Tetragonal TaVCrCo from first principles

This crystal was derived from Ta2CrRu (P4/mmm) by replacing Ru by Co, then replacing 50% of the Ta by V in an ordered pattern.

How was it computed?
We optimised the atoms and lattice with plane-wave r2SCAN in our DFT code, keeping the symmetry. For comparison we relaxed it with PBEsol (our DFT code) and the machine-learned potential PET-OMat-S.

Computing times, on virtual CPUs of a shared AMD EPYC server
Method | k-points | One run
r2SCAN (our DFT code) | 9×9×9 | 2.4 min on 1 CPU
r2SCAN (VASP) | 9×9×9 | not given
PBEsol (our DFT code) | 9×9×9 | 87 s on 1 CPU
r2SCAN (our DFT code, second run) | 9×9×9 | 1.7 min on 1 CPU
PET-OMat-S | n/a | under 1 s on 1 CPU
PBEsol+DMFT (w2dynamics) | 10×10×10 | not given
One run is the wall time to compute the 8-atom cell from scratch, at fixed geometry with those k-points, plus any analysis of its bands, orbitals and charges, which differs between methods. DMFT's k-points and times are for primitive cells, which can have fewer atoms, and one run covers its bands and all the iterations of its loop.

r2SCAN tends to overstate a metal's moments. The spins were started parallel, and another order may lie lower.

What does the calculation predict?
Property | Method and value
Formation energy (eV/atom) | PBEsol gives −0.081, PET-OMat-S gives −0.083
Spin moment per atom (μB) | PBEsol gives 0.20
Volume per atom (Å³) | PBEsol gives 12.96, PET-OMat-S gives 13.44
Bulk modulus (GPa) | PBEsol gives 216, PET-OMat-S gives 205

LDA in the program VASP disagrees on the spin moment per atom, giving 0.00 μB. The hybrid HSE06 in our DFT code has no result, as its electronic state failed the program's own checks. The hybrid HSEsol in our DFT code has no result, as its electronic state failed the program's own checks. Dynamical mean-field theory (PBEsol+DMFT in w2dynamics; U = 7.3 eV and J = 0.88 eV on Co d; U = 4.5 eV and J = 0.7 eV on Cr d; U = 4.9 eV and J = 0.64 eV on V d) describes the paramagnet at 600 K. Such results depend on U and J. The paramagnet is a Fermi liquid. It has a mass enhancement of 1.5 and no large unscreened d moment.

What is known of its stability?
At 0 K, PET-OMat-S finds no imaginary vibration in a supercell of 64 atoms. Its r2SCAN energy of mixing from Ta2CrCo and V2CrCo in the P4/mmm structure is −13 meV/atom.

Where are the atoms?
The crystal is tetragonal (I4/mmm). Its primitive cell in extended XYZ format, in Å:
8
Lattice="-3.0128 3.0128 0 -3.0128 -3.0128 0 3.0128 0 5.9683" pbc="T T T"
Cr -1.506 -1.506 0
Cr -1.506 1.506 0
Co -1.506 -1.506 2.984
Co -1.506 1.506 2.984
V 0 0 1.47
V 0 0 4.498
Ta -3.013 0 1.495
Ta -3.013 0 4.473